Relaxed structures: Zr4Au3In

One point defect at a time was put into Zr4Au3In: In-on-Zr antisite; Au interstitial. The perfect cell has 32 atoms. Its lattice was held, and the atoms relaxed.

Zr4Au3In (P4/mmm), relaxed in r2SCAN:
{"group": "P4/mmm", "cell": {"a": 4.376, "c": 8.369}, "sites": [["Au", "1a", 0, 0, 0], ["Au", "1b", 0, 0, 0.5], ["Au", "1c", 0.5, 0.5, 0], ["In", "1d", 0.5, 0.5, 0.5], ["Zr", "4i", 0, 0.5, 0.2422]]}

A neutral In-on-Zr antisite in Zr4Au3In (P4/mmm), 32-atom cell, relaxed in r2SCAN:
32
Lattice="0 8.7524 0 -8.7524 0 0 4.3762 4.3762 8.3689" pbc="T T T"
Au -6.542 6.564 0.038
Au -2.21 6.564 0.038
Au -4.376 4.376 0.071
Au -4.376 8.753 0.071
In 0 2.188 1.852
Zr -6.617 4.344 2.01
Zr -2.135 4.344 2.01
Zr -6.617 8.784 2.01
Zr -2.135 8.784 2.01
Zr -4.376 2.188 2.122
Zr -4.376 6.564 2.069
Zr 0 6.564 2.057
In -2.134 2.188 4.178
In 2.134 2.188 4.178
Au -4.376 4.379 4.208
Au 0 4.425 4.231
In -6.517 6.564 4.18
In -2.235 6.564 4.18
Au -4.376 8.749 4.208
Au 0 8.704 4.231
Zr -2.189 4.344 6.309
Zr 2.189 4.344 6.309
Zr 0 6.564 6.313
Zr -2.189 8.785 6.309
Zr 2.189 8.785 6.309
Zr -4.376 10.94 6.32
Zr -4.376 6.564 6.437
Zr 0 10.94 6.411
Au -2.083 6.564 8.303
Au 2.083 6.564 8.303
Au -4.376 8.839 8.315
Au -4.376 13.041 8.315

A neutral In-on-Zr antisite in Zr4Au3In (P4/mmm), 32-atom cell, relaxed in PBEsol:
32
Lattice="0 8.618 0 -8.618 0 0 4.309 4.309 8.3618" pbc="T T T"
Au -6.451 6.463 0.037
Au -2.167 6.463 0.037
Au -4.309 4.302 0.062
Au -4.309 8.625 0.062
In 0 2.154 1.879
Zr -6.501 4.288 2.011
Zr -2.117 4.288 2.011
Zr 0 6.463 2.048
Zr -6.501 8.639 2.011
Zr -2.117 8.639 2.011
Zr -4.309 2.154 2.099
Zr -4.309 6.463 2.072
In -2.114 2.154 4.176
In 2.114 2.154 4.176
Au -4.309 4.307 4.2
Au 0 4.348 4.22
In -6.432 6.463 4.177
In -2.186 6.463 4.177
Au -4.309 8.62 4.2
Au 0 8.579 4.22
Zr -2.15 4.28 6.308
Zr 2.15 4.28 6.308
Zr 0 6.463 6.317
Zr -2.15 8.647 6.308
Zr 2.15 8.647 6.308
Zr -4.309 10.772 6.326
Zr -4.309 6.463 6.403
Zr 0 10.772 6.399
Au -2.078 6.463 8.299
Au 2.078 6.463 8.299
Au -4.309 8.683 8.311
Au -4.309 12.862 8.311

A neutral Au interstitial in Zr4Au3In (P4/mmm), 32-atom cell, relaxed in r2SCAN:
33
Lattice="0 8.7524 0 -8.7524 0 0 4.3762 4.3762 8.3689" pbc="T T T"
Zr -6.602 4.413 1.897
Zr -2.124 4.413 1.897
Zr -6.602 8.711 1.897
Zr -2.124 8.711 1.897
Zr -4.363 2.186 2.005
Zr 0.013 2.186 2.082
Zr -4.363 6.562 2.112
Zr 0.013 6.562 2.273
In -2.048 2.186 4.021
In 2.075 2.186 4.021
Au -4.363 4.556 3.969
Au -4.363 8.568 3.969
Au 0.013 4.365 4.196
In -6.546 6.562 4.191
In -2.18 6.562 4.191
Au 0.013 8.76 4.196
Au -4.363 10.938 5.311
Zr -4.363 6.562 6.216
Zr 0.013 10.938 6.203
Zr -2.31 4.267 6.257
Zr 2.337 4.267 6.257
Zr 0.013 6.562 6.261
Zr -2.31 8.858 6.257
Zr 2.337 8.858 6.257
Zr -4.363 10.938 7.875
Au 0.013 4.48 8.244
Au 0.013 8.645 8.244
Au -4.363 4.787 8.345
Au -2.069 6.562 8.259
Au 2.096 6.562 8.259
Au -4.363 8.337 8.345
Au -1.752 10.938 8.353
Au 1.779 10.938 8.353

A neutral Au interstitial in Zr4Au3In (P4/mmm), 32-atom cell, relaxed in PBEsol:
33
Lattice="0 8.618 0 -8.618 0 0 4.309 4.309 8.3618" pbc="T T T"
Zr -6.491 4.337 1.906
Zr -2.101 4.337 1.906
Zr -6.491 8.586 1.906
Zr -2.101 8.586 1.906
Zr -4.296 2.153 2.019
Zr 0.013 2.153 2.081
Zr -4.296 6.462 2.115
Zr 0.013 6.462 2.216
In -2.007 2.153 4.023
In 2.033 2.153 4.023
Au -4.296 4.486 3.976
Au -4.296 8.437 3.976
Au 0.013 4.304 4.177
In -2.127 6.462 4.178
In 2.153 6.462 4.178
Au 0.013 8.619 4.177
Au -4.296 10.771 5.307
Zr -4.296 6.462 6.194
Zr 0.013 6.462 6.246
Zr 0.013 10.771 6.195
Zr -2.268 4.207 6.259
Zr 2.294 4.207 6.259
Zr -2.268 8.716 6.259
Zr 2.294 8.716 6.259
Zr -4.296 10.771 7.842
Au 0.013 4.414 8.242
Au 0.013 8.509 8.242
Au -4.296 4.725 8.34
Au -2.032 6.462 8.254
Au 2.059 6.462 8.254
Au -4.296 8.198 8.34
Au -1.719 10.771 8.352
Au 1.745 10.771 8.352
